Relaxed structures: SiGe

In SiGe, one Ge atom in 27 (next to 3 Ge and 1 Si) was replaced by C or As. All runs used one cell of 54 atoms, in which the atoms and the lattice relaxed.

C substituting for Ge (next to 3 Ge and 1 Si) in SiGe (P3m1), 1 in 27, relaxed in PBE (GPAW):
{"group": "R3m", "cell": {"a": 11.825, "c": 28.86}, "sites": [["C", "3a", 0, 0, 0.0524], ["Ge", "3a", 0, 0, 0.3886], ["Ge", "3a", 0, 0, 0.7182], ["Ge", "9b", 0.0963, 0.1927, 0.0784], ["Ge", "9b", 0.108, 0.554, 0.17], ["Ge", "9b", 0.108, 0.2161, 0.1655], ["Ge", "9b", 0.1094, 0.5547, 0.0844], ["Ge", "9b", 0.1104, 0.2207, 0.7498], ["Ge", "9b", 0.1109, 0.2217, 0.8358], ["Ge", "18c", 0.005, 0.3378, 0.7202], ["Si", "3a", 0, 0, 0.3045], ["Si", "3a", 0, 0, 0.6338], ["Si", "3a", 0, 0, 0.9838], ["Si", "9b", 0.2169, 0.1084, 0.9482], ["Si", "9b", 0.2181, 0.1091, 0.8657], ["Si", "9b", 0.2202, 0.4405, 0.1941], ["Si", "9b", 0.2211, 0.4422, 0.2761], ["Si", "9b", 0.2215, 0.1107, 0.1963], ["Si", "9b", 0.2221, 0.1111, 0.2781], ["Si", "18c", 0.0007, 0.3339, 0.3034]]}

As substituting for Ge (next to 3 Ge and 1 Si) in SiGe (P3m1), 1 in 27, relaxed in PBE (GPAW):
{"group": "R3m", "cell": {"a": 11.942, "c": 29.13}, "sites": [["As", "3a", 0, 0, 0.0535], ["Ge", "3a", 0, 0, 0.387], ["Ge", "3a", 0, 0, 0.7199], ["Ge", "9b", 0.106, 0.553, 0.75], ["Ge", "9b", 0.1107, 0.5553, 0.169], ["Ge", "9b", 0.1107, 0.2214, 0.7503], ["Ge", "9b", 0.1108, 0.2215, 0.169], ["Ge", "9b", 0.1109, 0.2217, 0.4169], ["Ge", "9b", 0.1109, 0.2218, 0.8357], ["Ge", "18c", 0.0019, 0.3348, 0.3866], ["Si", "3a", 0, 0, 0.3035], ["Si", "3a", 0, 0, 0.6363], ["Si", "3a", 0, 0, 0.9691], ["Si", "9b", 0.2217, 0.1108, 0.8635], ["Si", "9b", 0.2218, 0.4436, 0.6116], ["Si", "9b", 0.222, 0.111, 0.2779], ["Si", "9b", 0.222, 0.444, 0.8632], ["Si", "9b", 0.2221, 0.1111, 0.5295], ["Si", "9b", 0.2222, 0.4444, 0.2776], ["Si", "18c", 0.0001, 0.3338, 0.9698]]}
